Relaxed structures: BaAl2P2

The amount of Ge in BaAl2P2 was varied, by putting it in place of one P atom in cells of 40 and 10 atoms. In each cell the atoms and the lattice relaxed.

Ge substituting for P in BaAl2P2 (P63/mmc), 6.25% Ge, relaxed in PBE (Quantum ESPRESSO):
{"group": "P3m1", "cell": {"a": 7.995, "c": 17.858}, "sites": [["Al", "1a", 0, 0, 0.6768], ["Al", "1a", 0, 0, 0.8221], ["Al", "1b", "1/3", "2/3", 0.1774], ["Al", "1b", "1/3", "2/3", 0.3225], ["Al", "3d", 0.3331, 0.1666, 0.1783], ["Al", "3d", 0.3398, 0.1699, 0.3246], ["Al", "3d", 0.5001, 0.0002, 0.8227], ["Al", "3d", 0.5003, 0.0007, 0.6772], ["Ba", "1c", "2/3", "1/3", 0.0003], ["Ba", "1c", "2/3", "1/3", 0.4989], ["Ba", "3d", 0.1666, 0.3332, 0.0002], ["Ba", "3d", 0.1682, 0.3363, 0.4982], ["Ge", "1a", 0, 0, 0.3724], ["P", "1a", 0, 0, 0.1264], ["P", "1b", "1/3", "2/3", 0.6271], ["P", "1b", "1/3", "2/3", 0.8746], ["P", "3d", 0.3332, 0.1666, 0.8746], ["P", "3d", 0.3335, 0.1668, 0.6256], ["P", "3d", 0.5001, 0.0003, 0.1259], ["P", "3d", 0.5004, 0.0008, 0.3732]]}

Ge substituting for P in BaAl2P2 (P63/mmc), 25% Ge, relaxed in PBE (Quantum ESPRESSO) (doubtful):
10
Lattice="4.0361 0 0 -2.0181 3.4954 0 0 0 17.9253" pbc="T T T"
P 2.018 1.165 2.243
Al 0 2.33 3.147
Al 0 2.33 5.774
Ge 2.018 1.165 6.657
Ba 0 0 8.985
P 0 2.33 11.269
Al 2.018 1.165 12.163
Al 2.018 1.165 14.759
P 0 2.33 15.686
Ba 0 0 17.905
